BaS6 (C2/c)

BaS6 was derived from BaO6 (C2/c) by replacing O by S.

Method
Structure relaxed by PBEsol in the program VASP. Also run on that structure: the hybrid HSE06 (VASP). Relaxed separately: the machine-learned potential MACE-MPA-0 and r2SCAN (VASP).

Computing times, on virtual CPUs of a shared Intel Xeon server
Method | k-points | One run
PBEsol (VASP) | 5×5×3 | 4.9 min on 2 CPUs
r2SCAN (VASP) | 5×5×3 | 3.3 min on 8 CPUs
HSE06 (VASP) | 3×3×2 | 6 min on 16 CPUs
HSE12s (VASP) | 3×3×2 | 6.8 min on 16 CPUs
MACE-MPA-0 | n/a | under 1 s on 1 CPU
One run is the wall time to compute the 14-atom cell from scratch, at fixed geometry with those k-points, plus any analysis of its bands, orbitals and charges, which differs between methods.

An atom moved by 1.4 Å as the cell relaxed, so its bonds may not be those that it was built with. The formation energy's elemental references include the S8 molecule.

Properties
Property | Method and value
Band gap (eV) | PBEsol gives 0.95, HSE06 gives 1.82, r2SCAN gives 1.36
Formation energy (eV/atom) | PBEsol gives −0.578, MACE-MPA-0 gives −0.522, r2SCAN gives −0.653
Volume per atom (Å³) | PBEsol gives 25.56, MACE-MPA-0 gives 29.29, r2SCAN gives 27.77
Harmonic-mean electron mass (m_e) | PBEsol gives 1.012, r2SCAN gives 1.031
Harmonic-mean hole mass (m_e) | PBEsol gives 0.54, r2SCAN gives 0.79

In PBEsol the gap is direct; the valence edge is mainly S p; the conduction edge is mainly S p.

Stability
At 0 K, MACE-MPA-0 finds almost no stiffness against one strain.

Structure
{"space_group": "C2/c (No. 15)", "abc_angstrom": [9.953, 8.18, 9.115], "angles": [90, 105.33, 90], "sites": [["S", "8f", 0.1043, 0.5982, 0.0864], ["S", "8f", 0.1162, 0.0127, 0.5155], ["S", "8f", 0.3394, 0.3232, 0.3102], ["Ba", "4e", 0, 0.2999, 0.25]]}

Ba has 8 S at 3.08 to 3.35 Å.